Trigonal CdGeCO from first principles

The starting structure is that of InN (P6_3mc), with N replaced by equal parts of C and O and In replaced by equal parts of Cd and Ge in one ordered arrangement.

How was it computed?
We optimised the atoms and lattice with plane-wave PBEsol, keeping the symmetry. For comparison we relaxed it with the machine-learned potential MACE-MPA-0.

Computing times, on virtual CPUs of a shared Intel Xeon (Granite Rapids) server
Method | k-points | One run
PBEsol | 13×13×7 | 46 s on 1 CPU
r2SCAN | 13×13×7 | 3.2 min on 1 CPU
MACE-MPA-0 | n/a | under 1 s on 1 CPU
One run is the wall time to compute the 4-atom cell from scratch, at fixed geometry with those k-points, plus any analysis of its bands, orbitals and charges, which differs between methods.

A machine-learned potential finds that this structure, once disturbed, distorts and gains at least 477 meV per atom. The density of states is a broadened average over interpolated bands, and can be 20% or more from the value at the Fermi level itself. The formation energy's elemental references include diamond-cubic C. The Fermi velocity is from interpolated bands, which at times puts it 10 to 20% too low.

Where are the atoms?
The crystal is trigonal (P3m1). Its primitive cell in JSON:
{"lattice_angstrom": [[3.5183, 0.0, 0.0], [-1.7591, 3.0469, 0.0], [0.0, 0.0, 5.6062]], "species": ["C", "O", "Ge", "Cd"], "fractional": [[0.6667, 0.3333, 0.3538], [0.0, 0.0, 0.9077], [0.6667, 0.3333, 0.015], [0.0, 0.0, 0.4835]]}

What is known of its stability?
At 0 K, MACE-MPA-0 finds it unstable against strain. In PBEsol it is unstable against its elements.

What does the calculation predict?
Method | Formation energy (eV/atom) | Volume per atom (Å³) | Density of states at E_F (states/eV per atom) | Mean Fermi velocity (10⁵ m/s)
PBEsol | 0.417 | 15.02 | 0.62 | 3.2
MACE-MPA-0 | 0.276 | 15.16 | n/a | n/a

It has no band gap in PBEsol.